Hf2TiTaN4 (I-4m2)

This crystal was built from Hf2TiNbN4 (I-4m2; itself made from NbN by substitution) by replacing Nb by Ta.

How was it computed?
PBEsol: plane-wave DFT (our DFT code), gave the structure
PET-MAD-S 1.6: machine-learned potential, relaxed for itself
RPBE: plane-wave DFT (VASP), relaxed for itself

Computing times, on virtual CPUs of a shared Intel Xeon (Granite Rapids) server
Method | k-points | One run
PBEsol (our DFT code) | 11×11×11 | 2.5 min on 1 CPU
RPBE (VASP) | 11×11×11 | not given
PET-MAD-S 1.6 | n/a | under 1 s on 1 CPU
One run is the wall time to compute the 8-atom cell from scratch, at fixed geometry with those k-points, plus any analysis of its bands, orbitals and charges, which differs between methods.

The density of states is a broadened average over interpolated bands, and can be 20% or more from the value at the Fermi level itself.

Where are the atoms?
The crystal is tetragonal, I-4m2 (No. 119), with a = 4.408 Å, c = 8.796 Å. Its sites are N 4e (0, 0, 0.246), 4f (1/2, 0, 0.001); Ti 2a (0, 0, 0); Ta 2d (1/2, 0, 1/4); Hf 2b (0, 0, 1/2), 2c (0, 1/2, 1/4).

What is known of its stability?
At 0 K, PBEsol in the program VASP finds no imaginary vibration at the zone centre, though PET-MAD-S 1.6 finds it unstable, with imaginary vibration at the zone centre (down to 74i cm⁻¹).

What does the calculation predict?
Property | PBEsol | PET-MAD-S 1.6 | RPBE
Formation energy (eV/atom) | −1.679 | −1.705 | −1.341
Volume per atom (Å³) | 10.68 | 10.89 | 11.16
Bulk modulus (GPa) | 303 | n/a | n/a
Density of states at E_F (states/eV per atom) | 0.39 | n/a | 0.42
Shear modulus (GPa) | 171 | n/a | n/a
Debye temperature from elasticity (K) | 556 | n/a | n/a
Highest phonon at Γ (cm⁻¹) | 577 | 543 | n/a

It has no band gap in PBEsol, and the states at the Fermi level are mainly Ti d, Hf d and Ta d.